Ag3AlIn (P-1)

This crystal was built from Ag3Al2 (P-1) by replacing 50% of the Al by In in an ordered pattern.

How was it computed?
The geometry is from PBEsol (our DFT code, 420 eV cutoff) under symmetry constraints. Values from the hybrid HSE06 (our DFT code), the machine-learned potential PET-MAD-S 1.6 and r2SCAN (our DFT code) follow a separate relaxation.

Computing times, on virtual CPUs of a shared AMD EPYC server
Method | k-points | One run
PBEsol (our DFT code) | 7×6×5 | 78 s on 1 CPU
SCAN+rVV10 (VASP) | 7×6×5 | not given
r2SCAN (our DFT code) | 7×6×5 | 1.7 min on 1 CPU
HISS (our DFT code) | 7×6×5 | 80 s on 8 CPUs
HSE06 (our DFT code) | 7×6×5 | 74 s on 8 CPUs
PET-MAD-S 1.6 | n/a | under 1 s on 1 CPU
One run is the wall time to compute the 10-atom cell from scratch, at fixed geometry with those k-points, plus any analysis of its bands, orbitals and charges, which differs between methods.

PBEsol: This metal's shear constants change too much with the k-mesh or smearing to give. HSE06 tends to make a metal's bands too wide and its moments too large, so a GGA is often nearer to measurement. The density of states is a broadened average over interpolated bands, and can be 20% or more from the value at the Fermi level itself.

Where are the atoms?
Triclinic, P-1 (No. 2), with a = 5.417 Å, b = 5.718 Å, c = 6.353 Å, α = 102.8°, β = 100.1°, γ = 106.6°
In 2i (0.073, 0.949, 0.223)
Al 2i (0.448, 0.734, 0.006)
Ag 2i (0.085, 0.450, 0.213), 2i (0.338, 0.369, 0.624), 2i (0.664, 0.137, 0.373)

What does the calculation predict?
Property | Method and value
Formation energy (eV/atom) | PBEsol gives −0.043, HSE06 gives −0.023, PET-MAD-S 1.6 gives −0.007, r2SCAN gives 0.001
Volume per atom (Å³) | PBEsol gives 17.78, HSE06 gives 18.50, PET-MAD-S 1.6 gives 18.19, r2SCAN gives 18.24
Bulk modulus (GPa) | PBEsol gives 70, PET-MAD-S 1.6 gives 71
Density of states within 0.4 eV of E_F (states/eV per atom) | PBEsol gives 0.27, HSE06 gives 0.24, r2SCAN gives 0.27

It has no band gap in PBEsol. It has none in HISS or HSE06 either.

What is known of its stability?
At 0 K, PBEsol finds no imaginary vibration at the zone centre, though r2SCAN finds it unstable against strain.